Computed properties of HfCoCuSi2 (I-4m2)

HfCoCuSi2 was built from ScRhCuSi2 (I-4m2) by replacing Sc by Hf, then replacing Rh by Co.

Structure relaxed by r2SCAN in our DFT code. Also run on that structure: RPA@r2SCAN (VASP). Relaxed separately: the hybrid HSE06 (our DFT code) and PBEsol (our DFT code).

Computing times, on virtual CPUs of a shared Intel Xeon server
Method | k-points | One run
r2SCAN (our DFT code) | 10×10×10 | 2 min on 1 CPU
PBEsol (our DFT code) | 10×10×10 | 74 s on 1 CPU
r2SCAN+rVV10 (our DFT code) | 10×10×10 | 77 s on 1 CPU
TM (VASP) | 10×10×10 | not given
HSE06 (our DFT code) | 8×8×8 | 1.8 min on 4 CPUs
RPA@r2SCAN (VASP) | n/a | not given
One run is the wall time to compute the 5-atom cell from scratch, at fixed geometry with those k-points, plus any analysis of its bands, orbitals and charges, which differs between methods. The RPA's time for a cell covers about twenty starts of its program, on the primitive cell and several k-meshes, which count as one run.

The properties listed below are for a state with no moment on Co. The RPA's numerical error is about 5 meV per atom in a crystal with a clear gap and 15 in one without, or at times three times that, so it doesn't resolve smaller differences. Its formation energies count from magnetic elements whose own energies can be 0.1 to 0.2 eV per atom off. HSE06 tends to make a metal's bands too wide and its moments too large, so a GGA is often nearer to measurement. The density of states is a broadened average over interpolated bands, and can be 20% or more from the value at the Fermi level itself.

The crystal is tetragonal (I-4m2). Its primitive cell in POSCAR format:
HfCoCuSi2
1.0
3.6828 0 0
0 3.6828 0
1.8414 -1.8414 4.9864
Si Hf Cu Co
2 1 1 1
Direct
0.6154 0.3846 0.7693
0.3846 0.6154 0.2307
0 0 0
0.75 0.75 0.5
0.25 0.25 0.5

Property | Method and value
Formation energy (eV/atom) | r2SCAN gives −0.515, HSE06 gives −0.436, PBEsol gives −0.617, RPA@r2SCAN gives −0.438
Volume per atom (Å³) | r2SCAN gives 13.53, HSE06 gives 13.55, PBEsol gives 13.40
Bulk modulus (GPa) | PBEsol gives 183
Density of states at E_F (states/eV per atom) | r2SCAN gives 0.64, HSE06 gives 0.45, PBEsol gives 0.66
Shear modulus (GPa) | PBEsol gives 78
Debye temperature from elasticity (K) | PBEsol gives 416
Highest phonon at Γ (cm⁻¹) | r2SCAN gives 514, PBEsol gives 517

It has no band gap in r2SCAN, and the states at the Fermi level are mainly Co d and Hf d. It has none in HSE06 either.

At 0 K, r2SCAN finds no imaginary vibration at the zone centre.